Computed properties of SnC6Si (P3m1)

This crystal was built from SnGe6Si (P3m1; itself made from Ge by substitution) by replacing Ge by C.

Structure relaxed by r2SCAN in our DFT code. Relaxed separately: the hybrid HSE06 (our DFT code), PBEsol (our DFT code) and the machine-learned potential PET-OMat-S.

Computing times, on virtual CPUs of a shared AMD EPYC server
Method | k-points | One run
r2SCAN (our DFT code) | 14×14×4 | 42 s on 1 CPU
PBEsol (our DFT code) | 14×14×4 | 32 s on 1 CPU
rSCAN (VASP) | 14×14×4 | not given
HSEsol (our DFT code) | 13×13×4 | 58 s on 4 CPUs
HSE06 (our DFT code) | 13×13×4 | 89 s on 4 CPUs
PET-OMat-S | n/a | under 1 s on 1 CPU
One run is the wall time to compute the 8-atom cell from scratch, at fixed geometry with those k-points, plus any analysis of its bands, orbitals and charges, which differs between methods.

The formation energy's elemental references include diamond-cubic C. HSE06 tends to make a metal's bands too wide and its moments too large, so a GGA is often nearer to measurement. The density of states is a broadened average over interpolated bands, and can be 20% or more from the value at the Fermi level itself.

The crystal is trigonal (P3m1). Its primitive cell in fractional coordinates:
a, b, c = 2.929, 2.929, 10.08 Å; α, β, γ = 90°, 90°, 120°
Si 0.3333 0.6667 0.3934
C 0 0 0.4616
C 0 0 0.615
C 0 0 0.8778
C 0 0 0.0224
C 0.6667 0.3333 0.6697
C 0.6667 0.3333 0.8216
Sn 0.3333 0.6667 0.1384

At 0 K, r2SCAN finds no imaginary vibration at the zone centre. In r2SCAN it is unstable against its elements.

Formation energy (eV/atom): r2SCAN gives 1.011, HSE06 gives 1.077, PBEsol gives 0.983, PET-OMat-S gives 0.955
Volume per atom (Å³): r2SCAN gives 9.36, HSE06 gives 9.27, PBEsol gives 9.22, PET-OMat-S gives 9.41
Bulk modulus (GPa): HSE06 gives 219, PBEsol gives 210, PET-OMat-S gives 202
Density of states at E_F (states/eV per atom): r2SCAN gives 0.16, HSE06 gives 0.12, PBEsol gives 0.19
Shear modulus (GPa): HSE06 gives 132, PET-OMat-S gives 94
Debye temperature from elasticity (K): HSE06 gives 818, PET-OMat-S gives 696
Highest phonon at Γ (cm⁻¹): r2SCAN gives 1186, HSE06 gives 1222, PBEsol gives 1173, PET-OMat-S gives 1155

It has no band gap in r2SCAN. It has none in HSEsol or HSE06 either.